Magnetic moments of DyMn2P2 (C2/c)

The starting structure is that of ErNi2B2 (C2/c), with Er replaced by Dy, Ni replaced by Mn, and B replaced by P.

VASP relaxed the atoms and the lattice in PBE, with PBE PAW potentials (P, Mn_pv, Dy_3), a 520 eV cutoff, Gaussian smearing of 0.1 eV and 6×6×5 k-points along the computed cell's own vectors. The spins are collinear and spin–orbit coupling is left out, so no moment has an orbital part. An atom's moment is the part within a sphere round it, so the atoms' moments needn't add up to the cell's. In a test, such moments on V to Ni lay typically 0.2 to 0.4 μB from measured ordered moments. In a test, a search of spin orders like the one below ended with antiparallel spins for three in four known antiferromagnets, and with parallel ones for seven in eight ferromagnets.

Computing times, on virtual CPUs of a shared server
Method | k-points | Work | Runs | Total CPU time
PBE (VASP) | 6×6×5 | 1 cell of 10 atoms, relaxed | 6 | 5.9 h
A total includes any relaxation, mostly from another method's geometry, and further runs for band edges, spin states, other properties or references, whose cells and meshes can differ.

A machine-learned potential finds that the relaxed structure, once disturbed, distorts and gains about 95 meV per atom or more. The 4f electrons of Dy are frozen in the core, as in Dy³⁺, so no computed moment includes theirs. By Hund's rules the free ion has 10 μB, from spin and orbit together, and a crystal's field can lower that. The PBE formation energy is against the pure elements, each relaxed by the same method, and has no fitted corrections. In a test on known compounds, such values lay typically 0.05 eV per atom from measured enthalpies, and over 0.18 in one case of ten. It doesn't show whether the crystal is stable against other compounds.

The crystal is monoclinic (C2/c). Its 10-atom cell in fractional coordinates:
a, b, c = 5.552, 5.552, 7.762 Å; α, β, γ = 123.15°, 123.15°, 59.26°
P 0.5147 0.811 0.0363
P 0.189 0.4853 0.4637
P 0.4853 0.189 0.9637
P 0.811 0.5147 0.5363
Mn 0.7287 0.5194 0.2179
Mn 0.4806 0.2713 0.2821
Mn 0.2713 0.4806 0.7821
Mn 0.5194 0.7287 0.7179
Dy 0.1168 0.8832 0.25
Dy 0.8832 0.1168 0.75

Spin moments in μB, without the 4f electrons of Dy, in the same order of atoms:
PBE: −0.03 −0.03 −0.03 −0.03 0.63 0.63 0.63 0.63 −0.05 −0.05

Net spin moment of the 10-atom cell, without the 4f electrons of Dy: PBE gives 2.32 μB
Formation energy: PBE gives −0.612 eV/atom
Volume: PBE gives 15.98 Å³ per atom

In PBE the state given has parallel spins, and no gap or one of under 0.1 eV. Its spins started with sizes of 4 μB on Mn. The crystal was first relaxed from a start with parallel spins, and two other patterns of signs were then tried at that geometry. The first state is the one given. The nearest other had antiparallel spins that cancel, and lay 4 meV per atom of Mn above it. So small a difference leaves the true order open. The relaxation kept the symmetry of the atoms and their starting spins. Any distortions of under 0.02 Å were then averaged out.